Computed properties of Cs3Au2I (Immm)

Cs3Au2I was derived from Cs3Au2Br (Immm) by replacing Br by I.

Method
VASP relaxed the cell in HSE06, with PBE PAW potentials (I_GW, Cs_sv, Au), a 450 eV cutoff, Gaussian smearing of 0.02 eV, 25% exact exchange screened at 0.2 1/Å, and energies, forces and stresses corrected to twice the k-points along each axis by r2SCAN's change. A copy was also relaxed with r2SCAN (VASP) and the machine-learned potential MACE-MPA-0+D3(BJ).

Computing times, on virtual CPUs of a shared Intel Xeon server
Method | k-points | One run
HSE06 (VASP) | 3×3×3 | not given
r2SCAN (VASP) | 5×5×5 | not given
r2SCAN+D3(BJ) (GPAW) | 5×5×5 | 9.2 min on 4 CPUs
DD-r2SCANH (VASP) | 3×3×3 | not given
MACE-MPA-0+D3(BJ) | n/a | under 1 s on 1 CPU
One run is the wall time to compute the 6-atom cell from scratch, at fixed geometry with those k-points, plus any analysis of its bands, orbitals and charges, which differs between methods. One run of DD-r2SCANH (VASP) leaves out the run for its permittivity. Semilocal runs correct the energies, forces and stresses of HSE06 (VASP) for a coarse k-mesh, and a single run's time leaves them out.

Spin-orbit coupling is left out of the properties listed below, though the crystal holds I. The formation energy's elemental references include the I2 molecule. The HSE06 k-mesh is coarse, which can put its gap about 0.1 eV off.

Structure
The crystal is orthorhombic (Immm). Its primitive cell in JSON:
{"lattice_angstrom": [[-5.3629, 0.0, 0.0], [0.0, 7.6284, 0.0], [2.6814, -3.8142, -8.0563]], "species": ["I", "Cs", "Cs", "Cs", "Au", "Au"], "fractional": [[0.0, 0.5, 0.0], [0.0, 0.0, 0.0], [0.6735, 0.6735, 0.347], [0.3265, 0.3265, 0.653], [0.3347, 0.8347, 0.6694], [0.6653, 0.1653, 0.3306]]}

Properties
Property | HSE06 | r2SCAN | MACE-MPA-0+D3(BJ)
Band gap (eV) | 3.25 | 3.06 | n/a
Formation energy (eV/atom) | −0.752 | −0.832 | −0.726
Volume per atom (Å³) | 54.93 | 52.15 | 48.93
Bulk modulus (GPa) | n/a | n/a | 10
Harmonic-mean electron mass (m_e) | n/a | 0.505 | n/a

Local-orbital LDA in the program SIESTA disagrees on the volume per atom, giving 43.57 Å³. The hybrid DD-r2SCANH in the program VASP disagrees on the band gap, giving 4.32 eV.

Stability
At 0 K, HSE06 finds no imaginary vibration at the zone centre.